Relaxed structures: Cd4Hg3S6Se

In Cd4Hg3S6Se, one S atom in 12 (site 6 of 6) was replaced by P, Sb or Te. All runs used one cell of 28 atoms, in which the atoms and the lattice relaxed.

Cd4Hg3S6Se (P1), relaxed in r2SCAN:
28
Lattice="0 -8.4019 0.0008 -9.1304 -2.1005 0.0018 -5.2844 2.1014 -9.5323" pbc="T T T"
Cd -5.278 -6.301 -9.489
Cd -5.278 -2.1 -9.489
S -9.583 -4.2 -8.559
S -9.583 0.001 -8.559
Hg -11.028 -6.3 -8.254
Hg -11.028 -2.099 -8.255
S -6.321 -6.301 -7.168
S -6.321 -2.1 -7.169
Cd -7.725 -4.2 -6.817
Cd -7.725 0 -6.817
Se -11.997 -6.301 -5.774
Se -11.997 -2.1 -5.774
Hg -4.453 -6.3 -5.415
Hg -4.453 -2.099 -5.415
S -8.601 -8.402 -4.421
S -8.601 -4.201 -4.422
Cd -9.997 -6.301 -4.042
Cd -9.997 -2.1 -4.042
S -5.326 -6.302 -3.003
S -5.326 -2.101 -3.004
Cd -6.73 -8.402 -2.689
Cd -6.73 -4.201 -2.689
S -1.864 -4.2 -1.704
S -1.864 0.001 -1.704
Hg -3.308 -6.3 -1.408
Hg -3.308 -2.099 -1.408
S -7.733 -8.402 -0.346
S -7.733 -4.201 -0.347

Cd4Hg3S6Se (P1), relaxed in PBEsol:
28
Lattice="-0.0002 -8.3268 0.0012 -9.0495 -2.0819 0.0022 -5.2371 2.0829 -9.4484" pbc="T T T"
Cd -5.231 -6.244 -9.41
Cd -5.231 -2.081 -9.41
S -9.5 -4.163 -8.484
S -9.5 0.001 -8.484
Hg -10.929 -6.244 -8.179
Hg -10.929 -2.08 -8.179
S -6.262 -6.245 -7.106
S -6.262 -2.081 -7.107
Cd -7.654 -4.163 -6.76
Cd -7.654 0.001 -6.76
Se -11.891 -6.245 -5.721
Se -11.891 -2.081 -5.722
Hg -4.417 -6.244 -5.363
Hg -4.417 -2.08 -5.364
S -8.524 -8.327 -4.385
S -8.524 -4.163 -4.385
Cd -9.906 -6.245 -4.005
Cd -9.906 -2.081 -4.005
S -5.277 -6.246 -2.975
S -5.277 -2.082 -2.976
Cd -6.672 -8.327 -2.665
Cd -6.672 -4.164 -2.665
S -1.85 -4.163 -1.69
S -1.85 0.001 -1.69
Hg -3.279 -6.244 -1.392
Hg -3.279 -2.08 -1.392
S -7.662 -8.327 -0.341
S -7.662 -4.164 -0.342

P substituting for S (site 6 of 6) in Cd4Hg3S6Se (P1), 1 in 12, relaxed in r2SCAN:
28
Lattice="-0.0046 -8.327 -0.0168 -9.2424 -2.0867 0.0416 -5.3012 2.0599 -9.4539" pbc="T T T"
Cd -5.343 -2.117 -9.453
Cd -14.517 -8.331 -9.394
S -9.668 -4.158 -8.48
S -9.672 -0.033 -8.495
Hg -11.146 -2.093 -8.162
Hg -11.093 -6.261 -8.134
S -6.332 -6.264 -7.112
S -6.363 -2.097 -7.113
Cd -7.774 -4.193 -6.774
Cd -7.784 -0.004 -6.783
Se -12.136 -6.262 -5.69
Se -12.132 -2.097 -5.693
Hg -4.504 -6.261 -5.311
Hg -4.512 -2.091 -5.341
S -8.684 -8.318 -4.412
S -8.689 -4.211 -4.398
Cd -10.064 -2.1 -4.01
Cd -10.135 -6.269 -3.941
S -5.384 -6.248 -2.934
S -5.405 -2.11 -2.949
Cd -6.822 -8.335 -2.666
Cd -6.838 -4.186 -2.644
S -1.969 -4.171 -1.68
P -1.785 -0.008 -1.727
Hg -3.272 -6.433 -1.376
Hg -3.289 -1.906 -1.437
S -7.796 -8.306 -0.306
S -7.837 -4.185 -0.301

P substituting for S (site 6 of 6) in Cd4Hg3S6Se (P1), 1 in 12, relaxed in PBEsol:
28
Lattice="-0.0033 -8.2685 -0.0115 -9.1285 -2.0707 0.0303 -5.2489 2.052 -9.3911" pbc="T T T"
Cd -5.284 -2.094 -9.394
Cd -14.361 -8.268 -9.348
S -9.558 -4.128 -8.429
S -9.567 -0.029 -8.438
Hg -10.969 -6.211 -8.086
Hg -11.017 -2.081 -8.11
S -6.258 -6.216 -7.064
S -6.289 -2.078 -7.069
Cd -7.685 -4.16 -6.734
Cd -7.696 0.001 -6.742
Se -11.991 -6.211 -5.656
Se -11.987 -2.078 -5.663
Hg -4.453 -6.213 -5.28
Hg -4.465 -2.07 -5.305
S -8.581 -8.257 -4.384
S -8.587 -4.172 -4.377
Cd -9.948 -2.078 -3.978
Cd -10.008 -6.218 -3.92
S -5.322 -6.198 -2.92
S -5.337 -2.089 -2.932
Cd -6.74 -8.273 -2.65
Cd -6.759 -4.147 -2.635
S -1.944 -4.14 -1.667
P -1.781 -0.007 -1.711
Hg -3.242 -6.364 -1.378
Hg -3.255 -1.914 -1.411
S -7.698 -8.251 -0.308
S -7.736 -4.152 -0.307

Sb substituting for S (site 6 of 6) in Cd4Hg3S6Se (P1), 1 in 12, spin-polarized, relaxed in r2SCAN:
28
Lattice="-0.0049 -8.345 -0.0105 -9.3329 -2.0917 0.0465 -5.3502 2.071 -9.5602" pbc="T T T"
Cd -5.387 -2.114 -9.55
Cd -14.469 -8.32 -9.324
S -9.755 -4.141 -8.496
S -9.783 -0.056 -8.533
Hg -11.156 -6.262 -8.201
Hg -11.295 -2.114 -8.202
S -6.402 -2.096 -7.206
S -6.335 -6.278 -7.141
Cd -7.788 -4.211 -6.87
Cd -7.82 0.01 -6.891
Se -12.257 -6.279 -5.751
Se -12.296 -2.096 -5.752
Hg -4.55 -2.115 -5.404
Hg -4.534 -6.248 -5.283
S -8.737 -8.302 -4.506
S -8.764 -4.259 -4.511
Cd -10.084 -2.103 -4.282
Cd -10.256 -6.288 -4.011
S -5.506 -6.244 -2.952
S -5.529 -2.131 -3.027
Cd -6.921 -8.361 -2.697
Cd -6.986 -4.186 -2.691
Sb -1.751 -0.01 -1.756
S -1.958 -4.176 -1.711
Hg -3.502 -2.038 -1.417
Hg -3.463 -6.301 -1.338
S -7.806 -8.282 -0.291
S -7.884 -4.214 -0.303

Sb substituting for S (site 6 of 6) in Cd4Hg3S6Se (P1), 1 in 12, spin-polarized, relaxed in PBEsol:
28
Lattice="-0.0039 -8.2655 -0.006 -9.2505 -2.0706 0.042 -5.3087 2.057 -9.48" pbc="T T T"
Cd -5.342 -2.09 -9.471
Cd -14.358 -8.244 -9.264
S -9.702 -0.049 -8.456
S -9.667 -4.102 -8.431
Hg -11.07 -6.193 -8.129
Hg -11.192 -2.094 -8.135
S -6.281 -6.215 -7.083
S -6.345 -2.072 -7.143
Cd -7.722 -4.167 -6.813
Cd -7.754 0.014 -6.833
Se -12.147 -6.212 -5.699
Se -12.182 -2.073 -5.703
Hg -4.514 -2.087 -5.357
Hg -4.495 -6.19 -5.256
S -8.657 -8.216 -4.463
S -8.69 -4.209 -4.475
Cd -9.995 -2.072 -4.235
Cd -10.162 -6.222 -3.974
S -5.474 -2.106 -2.998
S -5.46 -6.177 -2.937
Cd -6.858 -8.277 -2.668
Cd -6.929 -4.138 -2.671
S -1.942 -4.134 -1.692
Sb -1.751 -0.009 -1.739
Hg -3.481 -2.043 -1.387
Hg -3.452 -6.22 -1.342
S -7.736 -8.208 -0.284
S -7.806 -4.178 -0.299

Te substituting for S (site 6 of 6) in Cd4Hg3S6Se (P1), 1 in 12, relaxed in r2SCAN:
28
Lattice="-0.0005 -8.4685 0.002 -9.1962 -2.1177 0.0039 -5.3204 2.119 -9.6091" pbc="T T T"
Cd -5.328 -2.125 -9.573
Cd -14.308 -8.456 -9.405
S -9.645 -4.202 -8.574
S -9.68 -0.034 -8.579
Hg -11.031 -6.332 -8.309
Hg -11.142 -2.143 -8.282
S -6.3 -6.354 -7.173
S -6.346 -2.115 -7.234
Cd -7.71 -4.251 -6.908
Cd -7.731 0.017 -6.918
Se -12.088 -6.357 -5.826
Se -12.146 -2.112 -5.831
Hg -4.478 -2.143 -5.441
Hg -4.471 -6.323 -5.342
S -8.633 -8.427 -4.515
S -8.671 -4.275 -4.538
Cd -9.982 -2.107 -4.316
Cd -10.1 -6.359 -4.075
S -5.443 -2.144 -3.052
S -5.452 -6.324 -2.998
Cd -6.812 -8.48 -2.713
Cd -6.878 -4.222 -2.737
S -1.884 -4.227 -1.721
Te -1.839 -0.002 -1.728
Hg -3.445 -6.244 -1.397
Hg -3.472 -2.215 -1.398
S -7.72 -8.431 -0.321
S -7.762 -4.272 -0.344

Te substituting for S (site 6 of 6) in Cd4Hg3S6Se (P1), 1 in 12, relaxed in PBEsol:
28
Lattice="-0.0005 -8.3912 0.0021 -9.115 -2.0983 0.004 -5.2733 2.0999 -9.5243" pbc="T T T"
Cd -5.281 -2.105 -9.491
Cd -14.188 -8.381 -9.331
S -9.562 -4.165 -8.498
S -9.595 -0.029 -8.506
Hg -10.944 -6.274 -8.228
Hg -11.038 -2.117 -8.208
S -6.287 -2.095 -7.17
S -6.242 -6.297 -7.112
Cd -7.643 -4.211 -6.85
Cd -7.664 0.016 -6.859
Se -11.982 -6.298 -5.769
Se -12.034 -2.093 -5.776
Hg -4.443 -2.119 -5.391
Hg -4.434 -6.269 -5.302
S -8.553 -8.349 -4.475
S -8.592 -4.237 -4.5
Cd -9.887 -2.087 -4.274
Cd -10.008 -6.302 -4.036
S -5.4 -6.267 -2.973
S -5.391 -2.124 -3.023
Cd -6.75 -8.402 -2.687
Cd -6.817 -4.184 -2.713
S -1.87 -4.19 -1.704
Te -1.825 -0.001 -1.717
Hg -3.422 -6.183 -1.379
Hg -3.441 -2.199 -1.383
S -7.653 -8.355 -0.317
S -7.69 -4.233 -0.34
